Relaxed structures: WV3O8

In WV3O8, every V atom was replaced by Nb or Ta. Each began in the structure of WV3O8, and the atoms and the lattice relaxed within its symmetry.

WV3O8 (Pmmm), spin-polarized, unstable to distortion according to a learned potential, relaxed in PW91 (SIESTA):
{"group": "Pmmm", "cell": {"a": 2.869, "b": 6.561, "c": 6.651}, "sites": [["O", "2m", 0, 0.3016, 0], ["O", "2n", 0, 0.2068, 0.5], ["O", "2s", 0.5, 0, 0.201], ["O", "2t", 0.5, 0.5, 0.292], ["V", "1a", 0, 0, 0], ["V", "1d", 0.5, 0, 0.5], ["V", "1f", 0.5, 0.5, 0], ["W", "1g", 0, 0.5, 0.5]]}

WNb3O8 (Pmmm), unstable to distortion according to a learned potential, relaxed in PW91 (SIESTA):
{"group": "Pmmm", "cell": {"a": 2.863, "b": 7.027, "c": 7.05}, "sites": [["Nb", "1a", 0, 0, 0], ["Nb", "1d", 0.5, 0, 0.5], ["Nb", "1f", 0.5, 0.5, 0], ["O", "2m", 0, 0.2883, 0], ["O", "2n", 0, 0.2188, 0.5], ["O", "2s", 0.5, 0, 0.2117], ["O", "2t", 0.5, 0.5, 0.2912], ["W", "1g", 0, 0.5, 0.5]]}

WTa3O8 (Pmmm), unstable to distortion according to a learned potential, relaxed in PW91 (SIESTA):
{"group": "Pmmm", "cell": {"a": 2.846, "b": 7.041, "c": 7.054}, "sites": [["O", "2m", 0, 0.2861, 0], ["O", "2n", 0, 0.2145, 0.5], ["O", "2s", 0.5, 0, 0.2121], ["O", "2t", 0.5, 0.5, 0.2862], ["Ta", "1a", 0, 0, 0], ["Ta", "1d", 0.5, 0, 0.5], ["Ta", "1f", 0.5, 0.5, 0], ["W", "1g", 0, 0.5, 0.5]]}

WTa3O8 (Pmmm), held on the lattice of WV3O8, relaxed in PBE (VASP):
{"group": "Pmmm", "cell": {"a": 2.864, "b": 6.574, "c": 6.666}, "sites": [["O", "2m", 0, 0.2909, 0], ["O", "2n", 0, 0.2098, 0.5], ["O", "2s", 0.5, 0, 0.2092], ["O", "2t", 0.5, 0.5, 0.2897], ["Ta", "1a", 0, 0, 0], ["Ta", "1d", 0.5, 0, 0.5], ["Ta", "1f", 0.5, 0.5, 0], ["W", "1g", 0, 0.5, 0.5]]}

WTa3O8 (Pmmm), held on the lattice of WV3O8, relaxed in PW91 (SIESTA):
{"group": "Pmmm", "cell": {"a": 2.868, "b": 6.561, "c": 6.651}, "sites": [["O", "2m", 0, 0.2913, 0], ["O", "2n", 0, 0.209, 0.5], ["O", "2s", 0.5, 0, 0.2088], ["O", "2t", 0.5, 0.5, 0.2898], ["Ta", "1a", 0, 0, 0], ["Ta", "1d", 0.5, 0, 0.5], ["Ta", "1f", 0.5, 0.5, 0], ["W", "1g", 0, 0.5, 0.5]]}
